Relaxed structures: Ni2AgSn

Films of Ni2AgSn with (100) faces were cut to different thicknesses. Each has the bulk's composition, and bare surfaces. Indices refer to the conventional cell of the ordered crystal (Ama2). On the hexagonal axes of the simpler crystal in which Ni and Ag aren't told apart, (100) is of the type {0001}. The in-plane lattice was held at the bulk's, and all atoms relaxed.

The (100) surface of Ni2AgSn (Ama2), 4.4 Å film, relaxed in r2SCAN:
8
Lattice="5.5653 0.0064 0 -2.6488 4.7335 0 0 0 15.1924" pbc="T T F"
Ag 4.303 0.796 6.305
Sn 0.078 3.208 6.334
Ni 1.494 0.868 6.731
Ni 2.881 3.136 6.717
Ni -1.263 3.924 8.476
Ni 1.395 3.921 8.461
Ag -0.013 1.489 8.888
Sn 2.791 1.617 8.858

The (100) surface of Ni2AgSn (Ama2), 4.4 Å film, relaxed in PBEsol:
8
Lattice="5.5276 0 0 -2.6362 4.7111 0 0 0 15.1924" pbc="T T F"
Ag 4.253 0.79 6.327
Sn 0.081 3.18 6.349
Ni 1.468 0.846 6.718
Ni 2.861 3.124 6.705
Ni -1.267 3.907 8.488
Ni 1.402 3.903 8.475
Sn 2.775 1.594 8.843
Ag -0.007 1.5 8.866

The (100) surface of Ni2AgSn (Ama2), 6.6 Å film, relaxed in r2SCAN:
12
Lattice="5.5653 0.0064 0 -2.6488 4.7335 0 0 0 17.3848" pbc="T T F"
Ag 4.229 0.875 6.185
Sn 0.197 3.196 6.408
Ni 1.445 0.727 6.655
Ni 2.937 3.317 6.769
Ag -0.099 1.346 8.692
Sn 2.717 1.6 8.692
Ni -1.213 3.894 8.692
Ni 1.369 3.879 8.692
Ni 2.937 3.317 10.615
Ni 1.445 0.727 10.73
Sn 0.197 3.196 10.977
Ag 4.229 0.875 11.199

The (100) surface of Ni2AgSn (Ama2), 6.6 Å film, relaxed in PBEsol:
12
Lattice="5.5276 0 0 -2.6362 4.7111 0 0 0 17.3848" pbc="T T F"
Ag 4.198 0.849 6.234
Sn 0.174 3.176 6.413
Ni 1.435 0.732 6.651
Ni 2.91 3.274 6.754
Ag -0.075 1.376 8.692
Sn 2.713 1.585 8.692
Ni -1.231 3.885 8.692
Ni 1.378 3.874 8.692
Ni 2.91 3.274 10.63
Ni 1.435 0.732 10.734
Sn 0.174 3.176 10.972
Ag 4.198 0.849 11.15
